Relaxed structures: CuCo2AlO4

Biaxial strain was applied to CuCo2AlO4 in the (001) plane. Positive strain is tensile. Indices refer to the conventional cell of the ordered crystal (C2/m). The atoms and the rest of the lattice relaxed, so that the only stress is the imposed one.

CuCo2AlO4 (C2/m), unstable to distortion according to a learned potential, relaxed in PBE (VASP):
{"group": "C2/m", "cell": {"a": 11.608, "b": 2.88, "c": 4.971, "beta": 98.2}, "sites": [["Al", "2d", 0, 0.5, 0.5], ["Co", "4i", 0.2496, 0.5, 0.2491], ["Cu", "2a", 0, 0, 0], ["O", "4i", 0.1628, 0.5, 0.5578], ["O", "4i", 0.1654, 0, 0.0536]]}

CuCo2AlO4 (C2/m), -2% biaxial strain in the (001) plane, relaxed in PBE (VASP):
{"group": "C2/m", "cell": {"a": 11.377, "b": 2.823, "c": 5.053, "beta": 96.74}, "sites": [["Al", "2d", 0, 0.5, 0.5], ["Co", "4i", 0.2492, 0.5, 0.2488], ["Cu", "2a", 0, 0, 0], ["O", "4i", 0.163, 0.5, 0.5612], ["O", "4i", 0.1651, 0, 0.055]]}

CuCo2AlO4 (C2/m), -1% biaxial strain in the (001) plane, relaxed in PBE (VASP):
{"group": "C2/m", "cell": {"a": 11.492, "b": 2.851, "c": 5.011, "beta": 97.51}, "sites": [["Al", "2d", 0, 0.5, 0.5], ["Co", "4i", 0.2494, 0.5, 0.2489], ["Cu", "2a", 0, 0, 0], ["O", "4i", 0.1629, 0.5, 0.5593], ["O", "4i", 0.1652, 0, 0.0542]]}

CuCo2AlO4 (C2/m), +1% biaxial strain in the (001) plane, relaxed in PBE (VASP):
{"group": "C2/m", "cell": {"a": 11.723, "b": 2.909, "c": 4.932, "beta": 98.79}, "sites": [["Al", "2d", 0, 0.5, 0.5], ["Co", "4i", 0.2499, 0.5, 0.2493], ["Cu", "2a", 0, 0, 0], ["O", "4i", 0.1627, 0.5, 0.5565], ["O", "4i", 0.1656, 0, 0.0532]]}

CuCo2AlO4 (C2/m), +2% biaxial strain in the (001) plane, relaxed in PBE (VASP):
{"group": "C2/m", "cell": {"a": 11.839, "b": 2.938, "c": 4.894, "beta": 99.33}, "sites": [["Al", "2d", 0, 0.5, 0.5], ["Co", "4i", 0.2499, 0, 0.7504], ["Cu", "2a", 0, 0, 0], ["O", "4i", 0.1626, 0.5, 0.5554], ["O", "4i", 0.1659, 0, 0.0529]]}

CuCo2AlO4 (C2/m), +2% biaxial strain in the (001) plane, other dimensions held, relaxed in PBE (VASP):
{"group": "C2/m", "cell": {"a": 11.84, "b": 2.938, "c": 4.973, "beta": 98.36}, "sites": [["Al", "2d", 0, 0.5, 0.5], ["Co", "4i", 0.25, 0.5, 0.2492], ["Cu", "2a", 0, 0, 0], ["O", "4i", 0.1631, 0.5, 0.5577], ["O", "4i", 0.1663, 0, 0.0546]]}
